Relaxed structures: Ga2MoWO8F2

A uniaxial stress strained Ga2MoWO8F2 along [100]. Positive strain is tensile. The atoms and the rest of the lattice relaxed, so that the only stress is the imposed one.

Ga2MoWO8F2 (P-4m2), relaxed in r2SCAN+D3(BJ):
{"group": "P-4m2", "cell": {"a": 6.763, "c": 3.964}, "sites": [["F", "2g", 0, 0.5, 0.2498], ["Ga", "2g", 0, 0.5, 0.7389], ["Mo", "1b", 0.5, 0.5, 0], ["O", "4j", 0, 0.2163, 0.7483], ["O", "4k", 0.2846, 0.5, 0.7508], ["W", "1a", 0, 0, 0]]}

Ga2MoWO8F2 (P-4m2), -1.6% uniaxial strain along [100], relaxed in HSE06:
{"group": "Pmm2", "cell": {"a": 6.661, "b": 6.774, "c": 4.111}, "sites": [["F", "1b", 0, 0.5, 0.2598], ["F", "1c", 0.5, 0, 0.7402], ["Ga", "1b", 0, 0.5, 0.7208], ["Ga", "1c", 0.5, 0, 0.2791], ["Mo", "1d", 0.5, 0.5, 0.0062], ["O", "2e", 0.2157, 0, 0.2415], ["O", "2f", 0.2857, 0.5, 0.7618], ["O", "2g", 0, 0.2157, 0.7538], ["O", "2h", 0.5, 0.2859, 0.243], ["W", "1a", 0, 0, 0.9937]]}

Ga2MoWO8F2 (P-4m2), -1.6% uniaxial strain along [100], relaxed in PBEsol:
{"group": "Pmm2", "cell": {"a": 6.674, "b": 6.81, "c": 4.025}, "sites": [["F", "1b", 0, 0.5, 0.2502], ["F", "1c", 0.5, 0, 0.7498], ["Ga", "1b", 0, 0.5, 0.733], ["Ga", "1c", 0.5, 0, 0.2669], ["Mo", "1d", 0.5, 0.5, 0.0066], ["O", "2e", 0.2154, 0, 0.2506], ["O", "2f", 0.2856, 0.5, 0.7525], ["O", "2g", 0, 0.2163, 0.7475], ["O", "2h", 0.5, 0.2849, 0.2496], ["W", "1a", 0, 0, 0.9932]]}

Ga2MoWO8F2 (P-4m2), -1.6% uniaxial strain along [100], relaxed in r2SCAN:
{"group": "Pmm2", "cell": {"a": 6.668, "b": 6.804, "c": 4.012}, "sites": [["F", "1b", 0, 0.5, 0.2505], ["F", "1c", 0.5, 0, 0.7495], ["Ga", "1b", 0, 0.5, 0.7334], ["Ga", "1c", 0.5, 0, 0.2665], ["Mo", "1d", 0.5, 0.5, 0.0067], ["O", "2e", 0.2156, 0, 0.25], ["O", "2f", 0.2853, 0.5, 0.7525], ["O", "2g", 0, 0.2165, 0.7481], ["O", "2h", 0.5, 0.2845, 0.2495], ["W", "1a", 0, 0, 0.9931]]}

Ga2MoWO8F2 (P-4m2), -0.8% uniaxial strain along [100], relaxed in HSE06:
{"group": "Pmm2", "cell": {"a": 6.715, "b": 6.776, "c": 4.066}, "sites": [["F", "1b", 0, 0.5, 0.2577], ["F", "1c", 0.5, 0, 0.7423], ["Ga", "1b", 0, 0.5, 0.7292], ["Ga", "1c", 0.5, 0, 0.2708], ["Mo", "1d", 0.5, 0.5, 0.0031], ["O", "2e", 0.2157, 0, 0.2439], ["O", "2f", 0.2857, 0.5, 0.7595], ["O", "2g", 0, 0.2158, 0.7544], ["O", "2h", 0.5, 0.2857, 0.2423], ["W", "1a", 0, 0, 0.9969]]}

Ga2MoWO8F2 (P-4m2), -0.8% uniaxial strain along [100], relaxed in PBEsol:
{"group": "Pmm2", "cell": {"a": 6.728, "b": 6.797, "c": 4.011}, "sites": [["F", "1b", 0, 0.5, 0.2509], ["F", "1c", 0.5, 0, 0.7491], ["Ga", "1b", 0, 0.5, 0.7362], ["Ga", "1c", 0.5, 0, 0.2638], ["Mo", "1d", 0.5, 0.5, 0.0032], ["O", "2e", 0.2157, 0, 0.2507], ["O", "2f", 0.2853, 0.5, 0.7523], ["O", "2g", 0, 0.2161, 0.7486], ["O", "2h", 0.5, 0.2849, 0.2484], ["W", "1a", 0, 0, 0.9967]]}

Ga2MoWO8F2 (P-4m2), -0.8% uniaxial strain along [100], relaxed in r2SCAN:
{"group": "Pmm2", "cell": {"a": 6.722, "b": 6.79, "c": 3.998}, "sites": [["F", "1b", 0, 0.5, 0.2511], ["F", "1c", 0.5, 0, 0.7489], ["Ga", "1b", 0, 0.5, 0.7365], ["Ga", "1c", 0.5, 0, 0.2635], ["Mo", "1d", 0.5, 0.5, 0.0033], ["O", "2e", 0.216, 0, 0.2501], ["O", "2f", 0.2849, 0.5, 0.7524], ["O", "2g", 0, 0.2164, 0.7492], ["O", "2h", 0.5, 0.2846, 0.2484], ["W", "1a", 0, 0, 0.9967]]}

Ga2MoWO8F2 (P-4m2), +0.8% uniaxial strain along [100], relaxed in HSE06:
{"group": "Pmm2", "cell": {"a": 6.759, "b": 6.823, "c": 4.02}, "sites": [["F", "1b", 0, 0.5, 0.2572], ["F", "1c", 0.5, 0, 0.7428], ["Ga", "1b", 0, 0.5, 0.7387], ["Ga", "1c", 0.5, 0, 0.2612], ["Mo", "1d", 0.5, 0.5, 0.0028], ["O", "2e", 0.2159, 0, 0.2442], ["O", "2f", 0.2855, 0.5, 0.7593], ["O", "2g", 0, 0.2159, 0.7549], ["O", "2h", 0.5, 0.2856, 0.2417], ["W", "1a", 0, 0, 0.9971]]}

Ga2MoWO8F2 (P-4m2), +0.8% uniaxial strain along [100], relaxed in PBEsol:
{"group": "Pmm2", "cell": {"a": 6.768, "b": 6.837, "c": 3.989}, "sites": [["F", "1b", 0, 0.5, 0.2523], ["F", "1c", 0.5, 0, 0.7477], ["Ga", "1b", 0, 0.5, 0.7409], ["Ga", "1c", 0.5, 0, 0.2591], ["Mo", "1d", 0.5, 0.5, 0.003], ["O", "2e", 0.216, 0, 0.2498], ["O", "2f", 0.285, 0.5, 0.7533], ["O", "2g", 0, 0.2163, 0.7499], ["O", "2h", 0.5, 0.2848, 0.247], ["W", "1a", 0, 0, 0.997]]}

Ga2MoWO8F2 (P-4m2), +0.8% uniaxial strain along [100], relaxed in r2SCAN:
{"group": "Pmm2", "cell": {"a": 6.762, "b": 6.83, "c": 3.975}, "sites": [["F", "1b", 0, 0.5, 0.2524], ["F", "1c", 0.5, 0, 0.7476], ["Ga", "1b", 0, 0.5, 0.7411], ["Ga", "1c", 0.5, 0, 0.2589], ["Mo", "1d", 0.5, 0.5, 0.003], ["O", "2e", 0.2162, 0, 0.2491], ["O", "2f", 0.2847, 0.5, 0.7534], ["O", "2g", 0, 0.2165, 0.7504], ["O", "2h", 0.5, 0.2844, 0.2471], ["W", "1a", 0, 0, 0.9969]]}

Ga2MoWO8F2 (P-4m2), +1.6% uniaxial strain along [100], relaxed in HSE06:
{"group": "Pmm2", "cell": {"a": 6.746, "b": 6.877, "c": 4.007}, "sites": [["F", "1b", 0, 0.5, 0.2576], ["F", "1c", 0.5, 0, 0.7425], ["Ga", "1b", 0, 0.5, 0.7414], ["Ga", "1c", 0.5, 0, 0.2586], ["Mo", "1d", 0.5, 0.5, 0.0054], ["O", "2e", 0.216, 0, 0.2434], ["O", "2f", 0.2853, 0.5, 0.76], ["O", "2g", 0, 0.2158, 0.7551], ["O", "2h", 0.5, 0.2857, 0.2415], ["W", "1a", 0, 0, 0.9945]]}

Ga2MoWO8F2 (P-4m2), +1.6% uniaxial strain along [100], relaxed in PBEsol:
{"group": "Pmm2", "cell": {"a": 6.754, "b": 6.891, "c": 3.979}, "sites": [["F", "1b", 0, 0.5, 0.253], ["F", "1c", 0.5, 0, 0.747], ["Ga", "1b", 0, 0.5, 0.7427], ["Ga", "1c", 0.5, 0, 0.2573], ["Mo", "1d", 0.5, 0.5, 0.0057], ["O", "2e", 0.2159, 0, 0.2491], ["O", "2f", 0.285, 0.5, 0.754], ["O", "2g", 0, 0.2164, 0.7505], ["O", "2h", 0.5, 0.2847, 0.2465], ["W", "1a", 0, 0, 0.9942]]}

Ga2MoWO8F2 (P-4m2), +1.6% uniaxial strain along [100], relaxed in r2SCAN:
{"group": "Pmm2", "cell": {"a": 6.747, "b": 6.885, "c": 3.965}, "sites": [["F", "1b", 0, 0.5, 0.2531], ["F", "1c", 0.5, 0, 0.7469], ["Ga", "1b", 0, 0.5, 0.7429], ["Ga", "1c", 0.5, 0, 0.2571], ["Mo", "1d", 0.5, 0.5, 0.0059], ["O", "2e", 0.2161, 0, 0.2485], ["O", "2f", 0.2847, 0.5, 0.7541], ["O", "2g", 0, 0.2166, 0.7509], ["O", "2h", 0.5, 0.2843, 0.2466], ["W", "1a", 0, 0, 0.994]]}

Ga2MoWO8F2 (P-4m2), +1.6% uniaxial strain along [100], relaxed in r2SCAN+D3(BJ):
{"group": "Pmm2", "cell": {"a": 6.733, "b": 6.872, "c": 3.945}, "sites": [["F", "1b", 0, 0.5, 0.2513], ["F", "1c", 0.5, 0, 0.7486], ["Ga", "1b", 0, 0.5, 0.7424], ["Ga", "1c", 0.5, 0, 0.2578], ["Mo", "1d", 0.5, 0.5, 0.0061], ["O", "2e", 0.216, 0, 0.2502], ["O", "2f", 0.2848, 0.5, 0.7523], ["O", "2g", 0, 0.2168, 0.7493], ["O", "2h", 0.5, 0.2842, 0.2482], ["W", "1a", 0, 0, 0.9937]]}

Ga2MoWO8F2 (P-4m2), +1.6% uniaxial strain along [100], other dimensions held, relaxed in HSE06:
{"group": "Pmm2", "cell": {"a": 6.769, "b": 6.877, "c": 4.039}, "sites": [["F", "1b", 0, 0.5, 0.2608], ["F", "1c", 0.5, 0, 0.7393], ["Ga", "1b", 0, 0.5, 0.7399], ["Ga", "1c", 0.5, 0, 0.2601], ["Mo", "1d", 0.5, 0.5, 0.0044], ["O", "2e", 0.2161, 0, 0.2412], ["O", "2f", 0.2853, 0.5, 0.7623], ["O", "2g", 0, 0.2157, 0.7573], ["O", "2h", 0.5, 0.2858, 0.2393], ["W", "1a", 0, 0, 0.9955]]}

Ga2MoWO8F2 (P-4m2), +1.6% uniaxial strain along [100], other dimensions held, relaxed in PBEsol:
{"group": "Pmm2", "cell": {"a": 6.783, "b": 6.891, "c": 3.999}, "sites": [["F", "1b", 0, 0.5, 0.2551], ["F", "1c", 0.5, 0, 0.7449], ["Ga", "1b", 0, 0.5, 0.7433], ["Ga", "1c", 0.5, 0, 0.2567], ["Mo", "1d", 0.5, 0.5, 0.0044], ["O", "2e", 0.2161, 0, 0.2472], ["O", "2f", 0.2849, 0.5, 0.7559], ["O", "2g", 0, 0.2162, 0.7523], ["O", "2h", 0.5, 0.2848, 0.2446], ["W", "1a", 0, 0, 0.9955]]}

Ga2MoWO8F2 (P-4m2), +1.6% uniaxial strain along [100], other dimensions held, relaxed in r2SCAN:
{"group": "Pmm2", "cell": {"a": 6.776, "b": 6.885, "c": 3.986}, "sites": [["F", "1b", 0, 0.5, 0.2552], ["F", "1c", 0.5, 0, 0.7448], ["Ga", "1b", 0, 0.5, 0.7435], ["Ga", "1c", 0.5, 0, 0.2565], ["Mo", "1d", 0.5, 0.5, 0.0045], ["O", "2e", 0.2163, 0, 0.2466], ["O", "2f", 0.2846, 0.5, 0.7559], ["O", "2g", 0, 0.2165, 0.7528], ["O", "2h", 0.5, 0.2845, 0.2447], ["W", "1a", 0, 0, 0.9954]]}
